Computed properties of Mo2CrN3 (P-6m2)

The starting structure is that of MoN (P-6m2), with 1/3 of the Mo replaced by Cr in one ordered arrangement.

We optimised the atoms and lattice with plane-wave PBEsol in VASP, keeping the symmetry. For comparison we relaxed it with the machine-learned potential MACE-MPA-0.

Computing times, on virtual CPUs of a shared server
Method | k-points | One run
PBEsol (VASP) | 15×15×4 | 72 s on 1 CPU
r2SCAN (VASP) | 15×15×4 | 2.5 min on 1 CPU
MACE-MPA-0 | n/a | under 1 s on 1 CPU
One run is the wall time to compute the 6-atom cell from scratch, at fixed geometry with those k-points, plus any analysis of its bands, orbitals and charges, which differs between methods.

The properties listed below are for a state with no moment on Cr. The density of states is a broadened average over interpolated bands, and can be 20% or more from the value at the Fermi level itself.

Property | PBEsol | MACE-MPA-0
Formation energy (eV/atom) | −0.583 | −0.404
Bulk modulus (GPa) | 374 | 392
Density of states within 0.4 eV of E_F (states/eV per atom) | 0.64 | n/a
Shear modulus (GPa) | 199 | 176

At 0 K, PBEsol finds no imaginary vibration at the zone centre.

Hexagonal, P-6m2 (No. 187), with a = 2.799 Å, c = 8.198 Å
N 2i (2/3, 1/3, 0.155), 1f (2/3, 1/3, 1/2)
Cr 1a (0, 0, 0)
Mo 2g (0, 0, 0.326)